AsVO4 (Cmcm)

This crystal was built from PVO4 (Cmcm) by replacing P by As.

We optimised the atoms and lattice with plane-wave PBE in GPAW, keeping the symmetry. We then ran the hybrid HSEsol (VASP) and LDA+U (VASP; U = 3.1 eV on V d) on the result. For comparison we relaxed it with the machine-learned potential SevenNet-0.

Computing times, on virtual CPUs of a shared server
Method | k-points | One run
PBE (GPAW) | 6×6×4 | 2.5 min on 8 CPUs
LDA+U (VASP) | 6×6×4 | not given
revTPSS (VASP) | 6×6×4 | not given
HSEsol (VASP) | 3×3×2 | not given
SevenNet-0 | n/a | under 1 s on 1 CPU
One run is the wall time to compute the 12-atom cell from scratch, at fixed geometry with those k-points, plus any analysis of its bands, orbitals and charges, which differs between methods.

The spins were started parallel, and another order may lie lower. A review of the runs doubts the band gap from HSEsol (VASP), as the step to a band edge, which was taken from another method's bands, may not hold here.

The crystal is orthorhombic (Cmcm). Its primitive cell in extended XYZ format, in Å:
12
Lattice="2.7536 -4.0914 0 2.7536 4.0914 0 0 0 6.4547" pbc="T T T"
O 4.089 -0.193 1.614
O 4.089 0.193 4.841
O 1.418 0.193 4.841
O 1.418 -0.193 1.614
O 2.754 1.927 3.057
O 2.754 -1.927 3.398
O 2.754 1.927 0.171
O 2.754 -1.927 6.284
As 2.754 2.853 1.614
As 2.754 -2.853 4.841
V 2.754 0 3.227
V 2.754 0 0

V has 6 O at 1.93 to 2.10 Å; As has 4 O at 1.71 to 1.76 Å.

At 0 K, SevenNet-0 finds no imaginary vibration in a supercell of 48 atoms.

Property | Method and value
Band gap (eV) | PBE gives 0.03, HSEsol gives 2.80, LDA+U gives 1.33
Formation energy (eV/atom) | PBE gives −1.554
Spin moment per atom (μB) | PBE gives 0.33, HSEsol gives 0.33, LDA+U gives 0.33
Volume per atom (Å³) | PBE gives 12.12, SevenNet-0 gives 12.45
Bulk modulus (GPa) | SevenNet-0 gives 78
Harmonic-mean electron mass (m_e) | LDA+U gives 0.704
Harmonic-mean hole mass (m_e) | LDA+U gives 2.37

The PBE gap is so narrow that the bands may be crossed or inverted. Local-orbital LDA in the program CP2K disagrees on the volume per atom, giving 11.01 Å³.